Relaxed structures: NiAu

Biaxial strain was applied to NiAu in the (100) plane. Positive strain is tensile. The atoms and the rest of the lattice relaxed, so that the only stress is the imposed one.

NiAu (C2/m), -1% biaxial strain in the (100) plane, spin-polarized, relaxed in PBEsol (VASP):
{"group": "C2/m", "cell": {"a": 9.332, "b": 2.738, "c": 4.437, "beta": 107.15}, "sites": [["Au", "4i", 0.1115, 0, 0.8354], ["Ni", "4i", 0.1426, 0.5, 0.3593]]}

NiAu (C2/m), -2% biaxial strain in the (100) plane, spin-polarized, relaxed in PBEsol (VASP):
{"group": "C2/m", "cell": {"a": 9.437, "b": 2.711, "c": 4.392, "beta": 107.32}, "sites": [["Au", "4i", 0.1106, 0, 0.8327], ["Ni", "4i", 0.1437, 0.5, 0.3568]]}

NiAu (C2/m), -3% biaxial strain in the (100) plane, spin-polarized, relaxed in PBEsol (VASP):
{"group": "C2/m", "cell": {"a": 9.543, "b": 2.683, "c": 4.348, "beta": 107.33}, "sites": [["Au", "4i", 0.1095, 0, 0.83], ["Ni", "4i", 0.1449, 0.5, 0.3548]]}

NiAu (C2/m), -3% biaxial strain in the (100) plane, other dimensions held, spin-polarized, relaxed in PBEsol (VASP):
{"group": "C2/m", "cell": {"a": 9.193, "b": 2.683, "c": 4.347, "beta": 106.31}, "sites": [["Au", "4i", 0.1116, 0, 0.8355], ["Ni", "4i", 0.1423, 0.5, 0.3585]]}
